Crystal record: NiNb2O6 (P-421m)

NiNb2O6 was built from NiTa2O6 (P42/mnm) by rearranging the Ni and Ta atoms into a pattern of space group Cmmm, then replacing Ta by Nb, then rearranging the Ni and Nb atoms into a pattern of space group P-421m.

VASP relaxed the cell in HSE06, with PBE PAW potentials (O, Ni, Nb_sv), a 520 eV cutoff, Gaussian smearing of 0.02 eV, 25% exact exchange screened at 0.2 1/Å, and energies, forces and stresses corrected to twice the k-points along each axis by r2SCAN's change. A copy was also relaxed with r2SCAN (VASP).

Computing times, on virtual CPUs of a shared AMD EPYC server
Method | k-points | One run
HSE06 (VASP) | 3×3×2 | not given
r2SCAN (VASP) | 5×5×3 | not given
PBEsol+DMFT (w2dynamics) | 8×8×4 | 11 min on 16 CPUs
One run is the wall time to compute the 18-atom cell from scratch, at fixed geometry with those k-points, plus any analysis of its bands, orbitals and charges, which differs between methods. Semilocal runs correct the energies, forces and stresses of HSE06 (VASP) for a coarse k-mesh, and a single run's time leaves them out. DMFT's k-points and times are for primitive cells, which can have fewer atoms, and one run covers its bands and all the iterations of its loop.

The HSE06 k-mesh is coarse, which can put its gap about 0.05 eV off. Bulk NiNb2O6 (P-421m order) was computed with parallel spins. At its relaxed geometry under PBEsol, one antiparallel start ends within 15 meV per magnetic atom, so the true order is left open.

The crystal is tetragonal (P-421m). Its primitive cell in extended XYZ format, in Å:
18
Lattice="4.7102 0.0205 0 -0.0205 4.7102 0 0 0 9.1742" pbc="T T T"
O 1.427 1.439 0.056
O 3.313 3.342 0.056
O 0.941 3.808 4.507
O 3.8 0.974 4.507
O 1.443 1.455 3.054
O 3.32 3.349 5.936
O 0.956 3.793 7.506
O 3.777 0.996 1.626
O 3.298 3.327 3.054
O 1.42 1.432 5.936
O 3.784 0.989 7.506
O 0.963 3.786 1.626
Ni 0.025 0.026 9.141
Ni 2.37 2.391 7.595
Nb 2.37 2.391 4.591
Nb 0.025 0.026 2.971
Nb 0.025 0.026 6.283
Nb 2.37 2.391 1.279

Method | Band gap (eV) | Formation energy (eV/atom) | Spin moment per atom (μB) | Volume per atom (Å³)
HSE06 | 4.01 | −2.542 | 0.22 | 11.31
r2SCAN | 2.38 | −2.578 | 0.22 | 11.33

PBEsol in the program Quantum ESPRESSO disagrees on the band gap, giving 1.03 eV. N12 typically makes a semiconductor's gap 0.9 eV too narrow. N12 in the program VASP disagrees on the band gap, giving 1.28 eV. LMBJ in the program VASP has no result, as it failed a test of convergence. Dynamical mean-field theory (PBEsol+DMFT in w2dynamics; U = 8.9 eV and J = 0.93 eV on Ni d; a static U of 8 eV on O p) describes the paramagnet at 600 K. Such results depend on U and J, and a gap is typically 0.6 eV off. The paramagnet is an insulator, whose states are 51% Ni d just below the gap and 1% just above. It has a gap of about 2.4 eV and unscreened d moments of up to 1.9 μB.

A sample of this composition has been made, with a cell that fits Pbcn (Peña et al., 2020).

At 0 K, the machine-learned potential MACE-MPA-0 finds it unstable, with imaginary vibration at the zone centre (down to 77i cm⁻¹).